Relaxed structures: CdSnO2

In CdSnO2, every Cd atom was replaced by Mg, Cu or Zn. Each began in the structure of CdSnO2, and the atoms and the lattice relaxed within its symmetry.

CuSnO2 (Pm), unstable to distortion according to a learned potential, relaxed in rev-vdW-DF2 (VASP):
{"group": "Pm", "cell": {"a": 3.684, "b": 3.456, "c": 4.393, "beta": 97.68}, "sites": [["Cu", "1b", 0.7208, 0.5, 0.9705], ["O", "1a", 0.794, 0, 0.2448], ["O", "1b", 0.1765, 0.5, 0.7724], ["Sn", "1a", 0.3087, 0, 0.5123]]}

MgSnO2 (Pm), held on the lattice of CdSnO2, relaxed in rev-vdW-DF2 (VASP):
{"group": "Pm", "cell": {"a": 3.814, "b": 3.659, "c": 5.297, "beta": 103.51}, "sites": [["Mg", "1b", 0.7623, 0.5, 0.9967], ["O", "1a", 0.8394, 0, 0.1864], ["O", "1b", 0.1586, 0.5, 0.7793], ["Sn", "1a", 0.2397, 0, 0.5376]]}
